Bi2Sb2Se3STe2 (R3m)

This crystal was derived from BiSbSe2Te (R3m; itself made from Sb2Se2Te by substitution) by replacing 25% of the Se by S in an ordered pattern, then rearranging the S and Se atoms into a pattern of space group R3m.

PBE+D3(BJ): plane-wave DFT (Quantum ESPRESSO), gave the structure
HSE06: hybrid DFT (VASP), at the PBE+D3(BJ) geometry
PET-OMAD-S+D3(BJ): machine-learned potential, relaxed for itself

Computing times, on virtual CPUs of a shared server
Method | k-points | One run
PBE+D3(BJ) (Quantum ESPRESSO) | 3×3×3 | 6.7 min on 8 CPUs
r2SCAN+rVV10 (VASP) | 3×3×3 | not given
HSE06 (VASP) | 2×2×2 | not given
PET-OMAD-S+D3(BJ) | n/a | under 1 s on 1 CPU
One run is the wall time to compute the 20-atom cell from scratch, at fixed geometry with those k-points, plus any analysis of its bands, orbitals and charges, which differs between methods.

Spin-orbit coupling is left out of the properties listed below, though the crystal holds Bi and Te. The formation energy's elemental references include the S8 molecule.

Trigonal, R3m (No. 160, hexagonal axes), with a = 8.286 Å, c = 28.620 Å
S 3a (0, 0, 0.7841), 3a (0, 0, 0.2104)
Se 9b (0.1661, 0.3323, 0.1239), 9b (0.5007, 0.0013, 0.2042)
Sb 9b (0.3376, 0.1688, 0.0715), 3a (0, 0, 0.4060)
Te 3a (0, 0, 0.0013), 9b (0.0002, 0.5001, 0.0010)
Bi 9b (0.3307, 0.1654, 0.2594), 3a (0, 0, 0.5926)

At 0 K, PET-OMAD-S+D3(BJ) finds no imaginary vibration in a supercell of 80 atoms.

Property | Method and value
Band gap (eV) | PBE+D3(BJ) gives 0.45, HSE06 gives 0.81
Formation energy (eV/atom) | PBE+D3(BJ) gives −0.253, PET-OMAD-S+D3(BJ) gives −0.250
Volume per atom (Å³) | PBE+D3(BJ) gives 28.36, PET-OMAD-S+D3(BJ) gives 26.77
Bulk modulus (GPa) | PET-OMAD-S+D3(BJ) gives 46
Harmonic-mean electron mass (m_e) | PBE+D3(BJ) gives 0.132

In PBE+D3(BJ) the gap is direct in this ordered cell; the valence edge is mainly Se p; the conduction edge is mainly Sb p and Bi p.